Relaxed structures: B6N5As

In B6N5As, every B atom was replaced by Al or Ga. Each began in the structure of B6N5As, and the atoms and the lattice relaxed within its symmetry.

B6N5As (R32), unstable to distortion according to a learned potential, relaxed in r2SCAN+rVV10:
{"group": "R32", "cell": {"a": 4.6, "c": 20.812}, "sites": [["As", "3b", 0, 0, 0.5], ["B", "9d", 0, 0.3334, 0], ["B", "9e", 0, 0.6075, 0.5], ["N", "6c", 0, 0, 0.1666], ["N", "9d", 0, 0.667, 0]]}

Al6N5As (R32), unstable to distortion according to a learned potential, relaxed in rVV10:
{"group": "R32", "cell": {"a": 5.715, "c": 19.551}, "sites": [["Al", "9d", 0, 0.3357, 0], ["Al", "9e", 0, 0.6072, 0.5], ["As", "3b", 0, 0, 0.5], ["N", "6c", 0, 0, 0.1695], ["N", "9d", 0, 0.6698, 0]]}

Ga6N5As (R32), unstable to distortion according to a learned potential, relaxed in rVV10:
{"group": "R32", "cell": {"a": 5.866, "c": 19.79}, "sites": [["As", "3b", 0, 0, 0.5], ["Ga", "9d", 0, 0.3359, 0], ["Ga", "9e", 0, 0.6138, 0.5], ["N", "6c", 0, 0, 0.1727], ["N", "9d", 0, 0.6698, 0]]}
